Relaxed structures from a DFT study of Sn on Si's site in SiO2 (P3221)

They can include metastable forms and reference structures, such as a clean host or a free molecule. Learned potentials proposed many of the starting structures, and made any amorphous part.

A periodic cell (O48Si23Sn), relaxed in r2SCAN:
72
Lattice="-4.9196 -8.521 0 -9.8392 0 0 0 0 -10.8317" pbc="T T T"
Si -13.432 -6.234 -10.82
Si -6.106 -1.981 -10.806
O -11.937 -5.965 -10.268
O -9.518 -1.909 -10.299
O -6.99 -5.979 -10.203
O -4.642 -1.733 -10.177
O -9.449 -6.688 -9.691
O -2.171 -2.52 -9.704
O -4.538 -6.71 -9.589
O -7.088 -2.523 -9.63
Si -10.945 -6.546 -9.125
Si -8.605 -2.439 -9.079
Si -6.022 -6.456 -8.989
Si -3.613 -2.239 -9.038
O -11.432 -8.017 -8.69
O -9.129 -3.861 -8.513
O -6.542 -7.847 -8.361
O -4.137 -3.601 -8.356
O -3.497 -1.111 -7.894
O -10.969 -5.556 -7.833
O -6.01 -5.321 -7.831
O -8.767 -1.424 -7.836
Si -10.024 -4.371 -7.257
Sn -12.568 -8.52 -7.221
Si -7.47 -8.52 -7.221
Si -5.106 -4.148 -7.185
O -8.416 -7.407 -6.551
O -13.687 -7.091 -6.611
O -10.929 -3.197 -6.614
O -6.051 -2.963 -6.611
O -9.06 -4.919 -6.083
O -1.625 -0.673 -6.08
O -4.213 -4.658 -5.927
O -6.515 -0.502 -5.748
Si -10.943 -2.065 -5.454
Si -8.533 -6.282 -5.404
Si -3.687 -6.08 -5.364
Si -6.027 -1.975 -5.318
O -9.459 -1.812 -4.854
O -12.008 -6.001 -4.813
O -4.53 -1.837 -4.754
O -7.092 -6.002 -4.737
O -9.562 -6.79 -4.266
O -7.018 -2.557 -4.175
O -2.071 -2.544 -4.241
O -4.599 -6.614 -4.146
Si -11.026 -6.541 -3.637
Si -6.089 -6.468 -3.56
Si -8.513 -2.286 -3.622
Si -3.529 -2.31 -3.584
O -11.575 -7.9 -2.969
O -6.552 -7.891 -2.965
O -9.087 -3.658 -3.011
O -4.088 -3.668 -2.916
O -10.931 -5.44 -2.459
O -8.511 -1.146 -2.472
O -6.069 -5.355 -2.391
O -3.48 -1.159 -2.448
Si -10.003 -4.283 -1.839
Si -5.083 -4.238 -1.772
Si -7.587 0 -1.805
Si -2.564 0 -1.806
O -8.399 -7.36 -1.167
O -10.99 -3.165 -1.221
O -6.011 -3.079 -1.154
O -13.431 -7.373 -1.14
O -9.01 -4.854 -0.693
O -4.17 -4.862 -0.597
O -6.658 -0.622 -0.638
O -1.636 -0.631 -0.644
Si -11.009 -2.054 -0.05
Si -8.449 -6.213 -0.028

A periodic cell (O48Si23Sn, charge +2), relaxed in r2SCAN:
72
Lattice="-4.9196 -8.521 0 -9.8392 0 0 0 0 -10.8317" pbc="T T T"
Si -6.007 -1.989 -10.828
Si -10.861 -2.05 -10.683
O -6.737 -6.168 -10.328
O -11.814 -5.799 -10.32
O -4.496 -1.817 -10.314
O -9.45 -1.663 -9.865
O -9.249 -6.539 -9.694
O -4.273 -6.813 -9.473
O -2.067 -2.46 -9.531
O -6.915 -2.416 -9.528
Si -10.75 -6.348 -9.213
Si -5.916 -6.568 -9.023
Si -3.576 -2.184 -9.037
Si -8.37 -2.41 -8.918
O -11.311 -7.836 -8.808
O -6.391 -7.948 -8.355
O -8.92 -3.751 -8.287
O -4.121 -3.511 -8.297
O -3.618 -0.937 -8.016
Sn -12.975 -7.795 -7.891
O -10.879 -5.409 -7.892
O -5.834 -5.438 -7.909
O -8.253 -1.305 -7.491
Si -7.543 -8.436 -7.276
Si -5.039 -4.232 -7.196
Si -9.981 -4.271 -7.147
O -8.396 -7.2 -6.7
O -6.991 -0.925 -6.688
O -6.212 -3.305 -6.605
O -10.894 -3.058 -6.632
O -13.798 -7.258 -6.299
O -1.855 -0.622 -6.066
O -4.116 -4.71 -5.959
O -9.129 -4.844 -5.916
Si -6.352 -2.122 -5.552
Si -8.525 -6.248 -5.39
Si -1.37 -2.014 -5.429
Si -3.67 -6.064 -5.204
O -4.959 -1.691 -4.861
O -11.972 -5.973 -4.737
O -7.072 -6.042 -4.722
O -9.894 -1.655 -4.587
O -2.516 -2.635 -4.484
O -7.414 -2.387 -4.423
O -9.543 -6.859 -4.288
O -4.584 -6.528 -3.977
Si -3.889 -2.269 -3.727
Si -10.966 -6.553 -3.587
Si -8.771 -2.19 -3.582
Si -6.129 -6.535 -3.504
O -6.556 -7.998 -2.989
O -11.57 -7.939 -3.016
O -9.181 -3.627 -3.012
O -4.457 -3.62 -3.031
O -3.575 -1.201 -2.553
O -8.529 -1.153 -2.369
O -10.833 -5.508 -2.348
O -6.196 -5.477 -2.281
Si -9.859 -4.354 -1.756
Si -5.225 -4.297 -1.771
Si -2.549 -0.168 -1.848
Si -7.523 -0.03 -1.807
O -8.354 -7.557 -1.111
O -13.314 -7.384 -1.09
O -6.132 -3.182 -1.06
O -8.687 -4.954 -0.825
O -10.652 -3.3 -0.832
O -1.563 -0.811 -0.723
O -6.557 -0.637 -0.662
O -4.19 -4.896 -0.639
Si -8.241 -6.312 -0.113
Si -13.273 -6.175 -0.056

A periodic cell (O48Si23Sn, charge -2), relaxed in r2SCAN:
72
Lattice="-4.9196 -8.521 0 -9.8392 0 0 0 0 -10.8317" pbc="T T T"
Si -10.945 -1.942 -10.784
O -11.921 -5.752 -10.373
O -6.98 -5.993 -10.207
O -4.623 -1.789 -10.239
O -9.519 -1.653 -10.119
O -9.468 -6.668 -9.805
O -7.097 -2.478 -9.661
O -2.155 -2.438 -9.655
O -4.524 -6.653 -9.629
Si -10.991 -6.513 -9.262
O -11.671 -7.908 -9.012
Si -5.988 -6.449 -9.004
Si -3.625 -2.2 -9.045
Si -8.536 -2.22 -8.935
O -9.138 -3.686 -8.512
O -6.525 -7.825 -8.354
O -4.143 -3.537 -8.313
O -3.559 -1.01 -7.965
O -10.885 -5.546 -7.94
O -5.991 -5.306 -7.853
O -8.45 -1.285 -7.678
Si -10.018 -4.333 -7.325
Si -7.485 -8.495 -7.24
Si -5.1 -4.148 -7.158
Sn -11.887 -8.514 -7.012
O -11.023 -3.249 -6.662
O -8.408 -7.372 -6.556
O -13.405 -7.148 -6.64
O -6.069 -3.018 -6.526
O -9.025 -4.876 -6.158
O -1.7 -0.729 -6.117
O -4.201 -4.705 -5.941
Si -11.028 -2.131 -5.481
Si -8.517 -6.22 -5.433
Si -3.612 -6.143 -5.429
Si -6.219 -2.274 -5.074
O -7.374 -1.153 -4.898
O -7.054 -6.037 -4.786
O -9.612 -1.972 -4.822
O -12.001 -5.87 -4.735
O -4.732 -1.776 -4.653
O -9.541 -6.657 -4.266
O -2.252 -2.581 -4.339
O -4.573 -6.667 -4.216
O -6.946 -3.236 -3.979
Si -8.348 -2.237 -3.794
Si -6.05 -6.523 -3.62
Si -10.993 -6.4 -3.596
Si -3.635 -2.293 -3.591
O -6.532 -7.951 -3.031
O -9.106 -3.51 -2.995
O -11.488 -7.767 -2.923
O -4.166 -3.655 -2.919
O -8.396 -1.134 -2.541
O -6.044 -5.473 -2.393
O -10.896 -5.308 -2.416
O -3.465 -1.168 -2.436
Si -12.439 -8.506 -1.851
Si -7.459 -8.516 -1.835
Si -5.149 -4.274 -1.797
Si -9.925 -4.156 -1.824
O -8.351 -7.312 -1.244
O -13.371 -7.392 -1.124
O -6.078 -3.155 -1.13
O -10.875 -3.078 -1.084
O -4.192 -4.869 -0.651
O -8.912 -4.797 -0.728
O -6.548 -0.641 -0.742
O -1.636 -0.57 -0.628
Si -8.421 -6.181 -0.081
Si -13.398 -6.206 -0.019
Si -6.114 -1.994 -0.003

A periodic cell (O48Si23Sn, charge -1, atomic moments summing to 0.7 μB), relaxed in r2SCAN:
72
Lattice="-4.9196 -8.521 0 -9.8392 0 0 0 0 -10.8317" pbc="T T T"
Si -6.124 -1.933 -10.747
O -11.895 -6.028 -10.288
O -9.513 -1.884 -10.254
O -6.946 -5.985 -10.237
O -4.628 -1.701 -10.193
O -9.369 -6.694 -9.721
O -2.176 -2.523 -9.729
O -4.518 -6.681 -9.614
O -7.091 -2.497 -9.584
Si -10.881 -6.669 -9.165
Si -3.613 -2.226 -9.056
Si -6.002 -6.464 -9.008
Si -8.604 -2.402 -9.004
O -11.24 -8.183 -8.811
O -9.129 -3.862 -8.521
O -6.506 -7.865 -8.384
O -4.14 -3.592 -8.385
O -10.901 -5.648 -7.879
O -5.995 -5.336 -7.852
O -3.485 -1.094 -7.924
O -8.742 -1.432 -7.751
Sn -12.712 -8.243 -7.324
Si -10.015 -4.431 -7.288
Si -5.072 -4.177 -7.196
Si -2.514 -0.014 -7.236
O -10.96 -3.289 -6.634
O -6.019 -3.022 -6.599
O -8.325 -7.397 -6.541
O -14.085 -7.408 -6.06
O -9.039 -4.938 -6.098
O -1.654 -0.761 -6.105
O -4.131 -4.75 -6.011
O -6.589 -0.497 -5.908
Si -10.986 -2.15 -5.48
Si -8.497 -6.282 -5.398
Si -6.072 -1.907 -5.41
Si -3.76 -6.133 -5.239
O -12.021 -6.06 -4.835
O -9.533 -1.898 -4.837
O -4.576 -1.764 -4.795
O -7.081 -5.967 -4.684
O -9.547 -6.803 -4.285
O -2.156 -2.626 -4.294
O -7.03 -2.504 -4.229
O -4.559 -6.254 -3.838
Si -11.017 -6.55 -3.665
Si -8.514 -2.282 -3.652
Si -3.594 -2.284 -3.636
Si -6.109 -6.358 -3.452
O -11.547 -7.894 -2.955
O -9.019 -3.664 -2.994
O -6.475 -7.845 -2.946
O -4.217 -3.583 -2.912
O -10.911 -5.414 -2.511
O -8.524 -1.123 -2.514
O -3.432 -1.12 -2.52
O -6.231 -5.275 -2.258
Si -9.974 -4.28 -1.856
Si -12.515 -8.518 -1.823
Si -7.44 -8.512 -1.835
Si -5.135 -4.199 -1.731
O -13.445 -7.377 -1.155
O -8.365 -7.348 -1.213
O -10.944 -3.152 -1.227
O -6.035 -3.057 -1.069
O -9.001 -4.859 -0.704
O -1.624 -0.635 -0.657
O -4.131 -4.858 -0.642
O -6.685 -0.616 -0.647
Si -8.404 -6.209 -0.063
Si -13.398 -6.231 -0.012
Si -10.982 -2.049 -0.045

A periodic cell (O48Si23Sn, charge -1, atomic moments summing to 0.7 μB), relaxed in r2SCAN:
72
Lattice="-4.9196 -8.521 0 -9.8392 0 0 0 0 -10.8317" pbc="T T T"
Si -8.557 -6.331 -10.764
Si -3.631 -6.232 -10.797
Si -10.955 -2.021 -10.825
O -11.993 -6.05 -10.191
O -9.528 -1.867 -10.108
O -4.715 -1.763 -10.142
O -7.162 -6 -10.027
O -7.133 -2.766 -9.788
O -2.222 -2.521 -9.767
O -9.597 -6.959 -9.71
O -4.667 -6.607 -9.622
Si -11.074 -6.775 -9.048
Si -8.57 -2.657 -9.049
Si -3.632 -2.236 -9.045
Si -6.077 -6.371 -8.886
O -9.235 -4.101 -8.679
O -11.696 -8.172 -8.609
O -4.093 -3.592 -8.311
O -6.494 -7.774 -8.21
O -3.465 -1.076 -7.941
O -10.939 -5.765 -7.776
O -6.041 -5.195 -7.765
O -8.488 -1.963 -7.635
Si -10.026 -4.524 -7.32
Si -2.523 -0.034 -7.171
Si -5.1 -4.035 -7.118
Sn -8.065 -0.044 -7.084
O -13.532 -6.601 -6.837
O -10.928 -3.34 -6.665
O -5.977 -2.778 -6.63
O -8.397 -7.519 -6.406
O -9.006 -4.982 -6.145
O -1.57 -0.798 -6.12
O -4.287 -4.446 -5.766
O -6.579 -0.362 -5.73
Si -10.931 -2.208 -5.503
Si -8.537 -6.306 -5.362
Si -3.673 -5.911 -5.407
Si -6.031 -1.802 -5.328
O -9.485 -1.995 -4.827
O -7.112 -5.99 -4.681
O -12.034 -5.874 -4.747
O -4.543 -1.676 -4.692
O -4.599 -6.645 -4.277
O -2.11 -2.621 -4.316
O -9.594 -6.731 -4.221
O -6.982 -2.508 -4.195
Si -11.062 -6.472 -3.608
Si -6.041 -6.491 -3.585
Si -8.472 -2.324 -3.613
Si -3.523 -2.292 -3.614
O -6.503 -7.905 -2.963
O -4.068 -3.667 -2.974
O -11.592 -7.821 -2.9
O -8.931 -3.696 -2.893
O -8.527 -1.117 -2.526
O -10.949 -5.352 -2.448
O -5.971 -5.404 -2.395
O -3.36 -1.213 -2.413
Si -12.542 -8.513 -1.793
Si -9.951 -4.286 -1.785
Si -5.02 -4.242 -1.811
Si -2.488 -0.015 -1.782
O -10.857 -3.096 -1.19
O -5.953 -3.069 -1.24
O -13.485 -7.394 -1.103
O -8.352 -7.406 -1.132
O -9.093 -4.968 -0.608
O -4.09 -4.834 -0.633
O -6.722 -0.679 -0.639
O -1.538 -0.592 -0.609
Si -6.144 -2.045 -0.005

A periodic cell (O48Si23Sn, charge -2), relaxed in r2SCAN:
72
Lattice="-4.9196 -8.521 0 -9.8392 0 0 0 0 -10.8317" pbc="T T T"
Si -6.018 -1.584 -10.59
O -11.885 -6.238 -10.316
O -9.411 -1.85 -10.3
O -4.376 -1.719 -10.322
O -6.958 -5.992 -10.238
O -9.339 -6.786 -9.655
O -4.531 -6.684 -9.599
O -2.012 -2.502 -9.617
O -7.011 -2.426 -9.552
O -6.086 -0.125 -9.522
Si -10.917 -7.016 -9.205
Si -3.508 -2.197 -9.075
Si -6.007 -6.421 -9.001
Si -8.521 -2.33 -9.003
O -9.079 -3.79 -8.524
O -4.106 -3.529 -8.384
O -6.511 -7.793 -8.319
O -10.8 -5.774 -7.994
O -6.002 -5.249 -7.888
O -3.472 -1.052 -7.935
O -8.712 -1.293 -7.802
Sn -12.555 -8.149 -7.414
Si -9.988 -4.52 -7.397
Si -5.1 -4.074 -7.232
Si -2.48 -0.023 -7.204
O -10.988 -3.42 -6.709
O -6.051 -2.912 -6.651
O -8.271 -7.476 -6.386
O -13.979 -7.242 -6.284
O -8.997 -4.982 -6.182
O -1.586 -0.85 -6.16
O -4.223 -4.619 -5.989
O -6.627 -0.446 -5.846
Si -11 -2.281 -5.559
Si -8.503 -6.267 -5.357
Si -6.097 -1.865 -5.399
Si -3.777 -6.033 -5.325
O -12.043 -5.888 -4.907
O -9.544 -2.095 -4.912
O -4.604 -1.755 -4.769
O -7.139 -5.902 -4.574
O -2.197 -2.692 -4.373
O -9.617 -6.732 -4.286
O -7.04 -2.512 -4.231
O -4.583 -6.261 -3.944
Si -11.1 -6.444 -3.719
Si -8.539 -2.32 -3.681
Si -3.583 -2.276 -3.641
Si -6.085 -6.262 -3.394
O -11.743 -7.769 -3.1
O -8.984 -3.673 -2.927
O -6.408 -7.745 -2.849
O -4.181 -3.515 -2.816
O -8.649 -1.066 -2.662
O -3.319 -1.065 -2.607
O -10.964 -5.352 -2.53
O -6.151 -5.166 -2.219
Si -12.599 -8.501 -1.943
Si -7.39 -8.491 -1.811
Si -9.984 -4.287 -1.823
Si -5.105 -4.073 -1.586
O -13.539 -7.432 -1.163
O -8.37 -7.38 -1.186
O -10.926 -3.141 -1.191
O -6.635 -0.662 -0.976
O -5.946 -2.966 -0.855
O -9.069 -4.938 -0.675
O -4.056 -4.873 -0.615
O -1.599 -0.642 -0.631
Si -13.403 -6.288 -0.018
Si -8.435 -6.263 -0.012
Si -10.904 -2.034 -0.011

A periodic cell (O48Si23Sn, charge -2), relaxed in r2SCAN:
72
Lattice="-4.9196 -8.521 0 -9.8392 0 0 0 0 -10.8317" pbc="T T T"
Si -13.32 -6.18 -10.757
Si -6.196 -2.125 -10.794
Si -10.96 -2.019 -10.782
O -6.976 -5.904 -10.155
O -4.736 -1.884 -10.169
O -11.869 -5.904 -10.137
O -9.586 -1.758 -9.987
O -9.425 -6.812 -9.766
O -2.245 -2.553 -9.768
O -4.541 -6.566 -9.597
O -7.198 -2.646 -9.647
O -9.439 -4.194 -9.06
Si -10.862 -6.596 -9.004
Si -8.691 -2.734 -9.005
Si -3.649 -2.26 -9.046
Si -5.997 -6.347 -8.944
O -11.384 -8.052 -8.675
O -6.524 -7.743 -8.335
O -4.061 -3.59 -8.245
O -3.513 -1.015 -8.043
O -6.007 -5.216 -7.784
O -10.738 -5.668 -7.696
Sn -8.058 -0.112 -7.52
Si -9.832 -4.276 -7.369
O -8.817 -2.755 -7.392
Si -7.465 -8.513 -7.274
Si -5.092 -4.066 -7.086
O -13.429 -6.763 -6.823
O -11.04 -3.418 -6.56
O -5.972 -2.811 -6.619
O -8.382 -7.487 -6.464
O -1.599 -0.8 -6.261
O -8.867 -4.914 -6.174
O -6.764 -0.385 -5.873
O -4.314 -4.572 -5.758
Si -11.023 -2.181 -5.532
Si -8.518 -6.266 -5.421
Si -3.635 -6.028 -5.438
Si -6.145 -1.754 -5.389
O -9.615 -1.849 -4.811
O -7.095 -6.051 -4.674
O -12.063 -5.851 -4.667
O -4.673 -1.583 -4.696
O -4.584 -6.787 -4.335
O -9.591 -6.697 -4.284
O -2.236 -2.493 -4.329
O -7.078 -2.448 -4.234
Si -8.562 -2.225 -3.664
Si -6.003 -6.577 -3.621
Si -11.031 -6.463 -3.607
Si -3.649 -2.198 -3.624
O -6.461 -7.991 -2.989
O -9.026 -3.62 -3.001
O -11.53 -7.836 -2.911
O -4.197 -3.557 -2.948
O -8.554 -1.052 -2.528
O -5.872 -5.508 -2.416
O -10.896 -5.376 -2.407
O -3.465 -1.136 -2.408
Si -12.482 -8.52 -1.798
Si -9.911 -4.253 -1.817
Si -5.034 -4.288 -1.784
Si -2.491 -0.009 -1.799
O -8.263 -7.32 -1.188
O -6.078 -3.274 -1.101
O -10.797 -3.094 -1.14
O -13.326 -7.377 -1.032
O -8.886 -4.877 -0.761
O -3.998 -4.836 -0.672
O -6.669 -0.785 -0.714
O -1.585 -0.622 -0.613
Si -8.41 -6.213 -0.004

A periodic cell (O108Si53Sn), relaxed in r2SCAN:
162
Lattice="7.3794 -4.2605 -10.8317 0 8.521 -10.8317 7.3794 4.2605 10.8317" pbc="T T T"
O 8.451 5.682 -17.43
O 5.757 3.607 -16.909
Si 6.278 2.215 -16.284
O 7.758 2.443 -15.668
O 7.697 6.16 -14.96
Si 11.116 6.271 -14.47
Si 8.713 1.964 -14.444
Si 6.205 6.318 -14.375
O 8.134 0.606 -13.802
O 5.707 4.914 -13.765
O 10.587 4.9 -13.812
O 8.738 3.114 -13.307
O 11.184 7.393 -13.304
O 6.223 7.436 -13.209
Si 9.663 4.265 -12.653
Si 7.192 0 -12.637
Si 4.766 4.269 -12.621
O 6.261 1.149 -11.994
O 3.805 5.39 -11.971
O 8.73 5.406 -11.998
O 8.132 -0.607 -11.473
O 10.604 3.642 -11.493
O 5.701 3.657 -11.456
O 3.205 7.881 -11.46
O 8.161 7.921 -11.469
O 13.085 7.867 -11.508
Si 6.217 2.268 -10.825
Si 3.736 6.511 -10.804
Si 8.676 6.528 -10.837
O 7.688 2.49 -10.207
O 5.198 6.759 -10.171
O 10.138 6.764 -10.197
O 10.144 1.753 -9.688
O 7.673 6.023 -9.676
O 12.603 5.997 -9.705
O 7.759 -2.445 -9.607
O 5.222 1.787 -9.647
O 2.748 5.994 -9.625
Si 1.226 6.086 -9.091
Si 6.279 -2.215 -8.991
Si 3.763 2.023 -9
Si 8.69 2.004 -9.038
Si 6.22 6.264 -9.022
Si 11.158 6.267 -9.045
O 3.322 9.073 -8.667
O 8.166 0.637 -8.364
O 5.692 4.891 -8.363
O 10.64 4.886 -8.397
O 8.191 9.142 -8.391
O 13.138 9.175 -8.364
O 8.757 3.135 -7.886
O 6.315 7.385 -7.864
O 11.261 7.396 -7.893
O 6.3 -1.09 -7.826
O 3.811 3.15 -7.84
O 1.07 7.103 -7.848
Si 7.198 0.091 -7.189
Si 4.734 4.308 -7.2
Si 9.705 4.264 -7.238
Sn 2.184 8.522 -7.223
Si 7.259 8.521 -7.221
Si 12.201 8.521 -7.221
O 11.192 1.111 -6.603
O 6.236 1.26 -6.628
O 8.781 5.413 -6.592
O 13.68 5.352 -6.618
O 3.799 5.481 -6.591
O 6.315 9.659 -6.58
O 11.26 9.647 -6.55
O 0.784 3.622 -6.077
O 10.637 3.627 -6.084
O 8.188 7.9 -6.05
O 3.259 -0.626 -6.045
O 5.645 3.716 -6
O 8.087 -0.403 -5.922
O 3.318 7.969 -5.776
Si 3.777 -2.006 -5.398
Si 8.605 -1.825 -5.353
Si 11.143 2.238 -5.442
Si 1.31 2.256 -5.405
Si 6.196 2.32 -5.404
Si 8.738 6.521 -5.418
Si 3.808 6.503 -5.329
O 10.127 -1.734 -4.817
O 2.764 2.506 -4.755
O 7.664 2.537 -4.77
O 12.601 2.473 -4.795
O 5.31 6.661 -4.781
O 10.21 6.756 -4.801
O 5.223 -1.737 -4.738
O 10.129 1.756 -4.28
O 12.666 6.008 -4.259
O 5.198 10.282 -4.271
O 5.22 1.764 -4.24
O 2.822 5.937 -4.173
O 7.776 5.991 -4.23
O 10.138 10.276 -4.246
Si 3.763 1.995 -3.588
Si 8.678 2.009 -3.623
Si 13.596 1.992 -3.617
Si 6.303 6.186 -3.608
Si 11.201 6.251 -3.624
Si 8.676 10.513 -3.606
O 8.152 0.625 -2.977
O 13.082 0.603 -2.985
O 5.755 4.809 -2.982
O 10.663 4.876 -2.974
O 8.161 9.121 -2.972
O 3.226 0.616 -2.949
O 11.248 7.372 -2.46
O 3.848 3.104 -2.415
O 8.787 3.118 -2.45
O 13.64 3.111 -2.449
O 6.326 7.305 -2.447
O 8.73 11.636 -2.445
Si 2.284 -0.005 -1.79
Si 7.223 0.036 -1.79
Si 12.145 -0.008 -1.821
Si 4.792 4.26 -1.806
Si 9.727 4.261 -1.805
Si 7.221 8.484 -1.821
O 11.248 1.15 -1.152
O 6.328 1.217 -1.165
O 3.848 5.416 -1.197
O 8.788 5.404 -1.162
O 6.221 9.606 -1.234
O 1.36 1.147 -1.137
O 10.662 3.645 -0.636
O 5.754 3.711 -0.629
O 8.147 7.895 -0.632
Si 6.204 10.724 -0.068
Si 1.333 2.296 0.001
Si 6.304 2.335 -0.003
Si 11.201 2.27 0.013
Si 3.762 6.524 -0.023
Si 8.677 6.512 0.012
O 7.697 10.88 0.515
O 7.777 2.529 0.619
O 12.667 2.512 0.647
O 2.822 2.584 0.562
O 5.22 6.755 0.628
O 10.128 6.765 0.669
O 10.212 1.765 1.192
O 5.311 1.86 1.169
O 7.664 5.983 1.159
Si 3.809 2.019 1.718
Si 8.739 2 1.807
Si 6.196 6.201 1.792
O 8.089 8.924 2.313
O 5.647 4.804 2.389
O 10.639 4.894 2.473
O 3.799 3.041 2.979
O 8.78 3.11 2.979
O 6.235 7.262 3.015
Si 4.734 4.214 3.589
Si 9.705 4.258 3.627
Si 7.198 8.43 3.578
O 8.757 5.387 4.274
O 5.691 3.63 4.754
Si 6.22 2.257 5.412
O 7.673 2.497 6.065
O 7.688 6.029 6.596

A periodic cell (O108Si53Sn, charge -2), relaxed in r2SCAN:
162
Lattice="7.3794 -4.2605 -10.8317 0 8.521 -10.8317 7.3794 4.2605 10.8317" pbc="T T T"
O 8.698 5.563 -17.442
O 5.682 3.584 -16.907
Si 6.223 2.183 -16.296
O 7.621 2.338 -15.607
O 7.702 6.105 -15.016
Si 8.885 1.987 -14.6
Si 6.23 6.287 -14.423
Si 11.139 6.322 -14.424
O 8.067 0.706 -13.845
O 5.704 4.899 -13.792
O 10.672 4.968 -13.713
O 8.883 3.035 -13.307
O 6.236 7.414 -13.258
O 11.241 7.452 -13.267
Si 7.165 0.081 -12.718
Si 9.707 4.233 -12.654
Si 4.779 4.256 -12.638
O 6.185 1.162 -12.001
O 8.709 5.333 -11.992
O 3.804 5.363 -12.001
O 8.061 -0.573 -11.544
O 5.711 3.673 -11.452
O 10.645 3.666 -11.451
O 3.254 7.85 -11.548
O 8.139 7.858 -11.481
O 13.129 7.931 -11.47
Si 8.72 -1.874 -10.869
Si 6.212 2.267 -10.837
Si 3.731 6.494 -10.836
Si 8.657 6.466 -10.847
O 7.688 2.46 -10.216
O 5.208 6.726 -10.214
O 10.118 6.728 -10.213
O 7.745 -2.369 -9.673
O 10.161 1.781 -9.658
O 2.749 5.968 -9.681
O 7.659 5.981 -9.669
O 12.601 6.037 -9.698
O 5.229 1.814 -9.634
Si 11.149 6.278 -9.053
Si 6.303 -2.215 -8.994
Si 3.767 2.036 -9
Si 8.691 1.998 -9.038
Si 1.303 6.236 -8.969
Si 6.2 6.265 -9.033
O 2.987 9.202 -9
O 8.197 0.629 -8.353
O 10.639 4.905 -8.376
O 8.193 9.165 -8.395
O 13.131 9.176 -8.382
O 5.66 4.925 -8.321
O 8.732 3.156 -7.906
O 6.312 7.419 -7.914
O 11.217 7.436 -7.929
O 6.318 -1.109 -7.81
O 3.81 3.15 -7.833
O 1.357 7.187 -7.721
Si 7.25 0.043 -7.175
Si 4.72 4.305 -7.161
Si 9.688 4.269 -7.24
Si 7.236 8.548 -7.247
Si 12.189 8.53 -7.238
Sn 2.829 8.471 -7.039
O 13.623 5.347 -6.664
O 11.167 1.108 -6.633
O 6.293 1.228 -6.623
O 8.763 5.411 -6.576
O 6.321 9.69 -6.589
O 11.244 9.666 -6.571
O 3.773 5.414 -6.485
O 3.253 -0.614 -6.062
O 10.606 3.611 -6.088
O 0.825 3.669 -6.106
O 8.161 7.914 -6.082
O 5.676 3.683 -6.008
O 8.125 -0.479 -5.928
Si 11.133 2.221 -5.462
Si 3.774 -1.995 -5.413
Si 8.671 -1.938 -5.413
Si 1.328 2.305 -5.419
Si 6.223 2.289 -5.41
Si 8.677 6.54 -5.424
Si 3.645 6.191 -5.051
O 2.505 7.316 -4.871
O 5.221 -1.747 -4.759
O 12.6 2.446 -4.841
O 2.799 2.482 -4.79
O 7.681 2.519 -4.754
O 10.115 6.796 -4.756
O 10.127 -1.674 -4.724
O 5.154 6.692 -4.699
O 5.238 1.736 -4.255
O 10.142 1.749 -4.273
O 12.535 5.932 -4.348
O 7.671 6.039 -4.269
O 5.217 10.331 -4.255
O 10.126 10.31 -4.258
O 2.911 5.248 -3.937
Si 3.78 1.988 -3.606
Si 8.692 1.983 -3.608
Si 13.599 2.045 -3.636
Si 6.226 6.249 -3.588
Si 11.142 6.239 -3.635
Si 8.666 10.559 -3.617
O 3.225 0.602 -3
O 8.171 0.602 -2.963
O 13.13 0.652 -2.967
O 5.758 4.848 -2.955
O 10.586 4.867 -2.991
O 8.156 9.165 -2.983
O 13.576 3.187 -2.506
O 11.266 7.341 -2.459
O 8.701 11.684 -2.458
O 3.904 3.042 -2.394
O 8.781 3.081 -2.421
O 6.311 7.379 -2.435
Si 2.301 0.017 -1.805
Si 7.22 0.003 -1.799
Si 12.2 0.044 -1.795
Si 4.784 4.26 -1.806
Si 9.696 4.253 -1.796
Si 7.239 8.536 -1.806
O 6.335 1.184 -1.161
O 3.871 5.413 -1.152
O 8.761 5.4 -1.159
O 6.315 9.684 -1.165
O 1.434 1.199 -1.144
O 11.282 1.198 -1.141
O 5.789 3.711 -0.661
O 8.182 7.899 -0.659
O 10.648 3.675 -0.623
Si 6.27 2.323 -0.014
Si 11.206 2.307 0.03
Si 3.781 6.535 0
Si 8.687 6.522 0.004
Si 6.267 10.804 0.007
O 2.81 2.852 0.47
O 7.744 2.525 0.619
O 12.647 2.556 0.689
O 5.238 6.784 0.65
O 10.142 6.763 0.655
O 7.712 11.027 0.651
O 5.241 1.887 1.129
O 10.193 1.792 1.183
O 7.68 5.996 1.153
Si 3.69 2.065 1.609
Si 8.722 2.024 1.799
Si 6.218 6.218 1.802
O 8.093 9.026 2.306
O 5.652 4.823 2.379
O 10.632 4.908 2.469
O 3.785 3.052 2.923
O 8.762 3.142 2.966
O 6.299 7.27 3.02
Si 4.709 4.206 3.547
Si 9.693 4.282 3.624
Si 7.227 8.487 3.555
O 8.748 5.411 4.272
O 5.67 3.647 4.726
Si 6.207 2.287 5.399
O 7.668 2.535 6.043
O 7.698 6.099 6.585
